Computed properties of CdSiCO (P3m1)

This crystal was modelled from CdSiCS (P3m1; itself made from AlN by substitution) by replacing S by O.

VASP relaxed the cell in PBEsol, with PBE PAW potentials (C, O, Si, Cd), a 520 eV cutoff, Gaussian smearing of 0.1 eV. A copy was also relaxed with the machine-learned potential MACE-MPA-0.

Computing times, on virtual CPUs of a shared server
Method | k-points | One run
PBEsol (VASP) | 12×12×6 | 58 s on 1 CPU
MACE-MPA-0 | n/a | under 1 s on 1 CPU
One run is the wall time to compute the 4-atom cell from scratch, at fixed geometry with those k-points, plus any analysis of its bands, orbitals and charges, which differs between methods.

A machine-learned potential finds that this structure, once disturbed, distorts and gains at least 687 meV per atom. The density of states is a broadened average over interpolated bands, and can be 20% or more from the value at the Fermi level itself. The formation energy's elemental references include diamond-cubic C. The Fermi velocity is from interpolated bands, which at times puts it 10 to 20% too low.

The crystal is trigonal, P3m1 (No. 156), with a = 3.345 Å, c = 5.726 Å. Its sites are C 1a (0, 0, 0.328); Si 1a (0, 0, 0.021); O 1b (1/3, 2/3, 0.916); Cd 1b (1/3, 2/3, 0.495).

Formation energy (eV/atom): PBEsol gives 0.268, MACE-MPA-0 gives 0.051
Volume per atom (Å³): PBEsol gives 13.87, MACE-MPA-0 gives 14.00
Density of states at E_F (states/eV per atom): PBEsol gives 0.62
Mean Fermi velocity (10⁵ m/s): PBEsol gives 3.1

It has no band gap in PBEsol.

At 0 K, MACE-MPA-0 finds it unstable, with imaginary vibration at the zone centre (down to 251i cm⁻¹). In PBEsol it is unstable against its elements.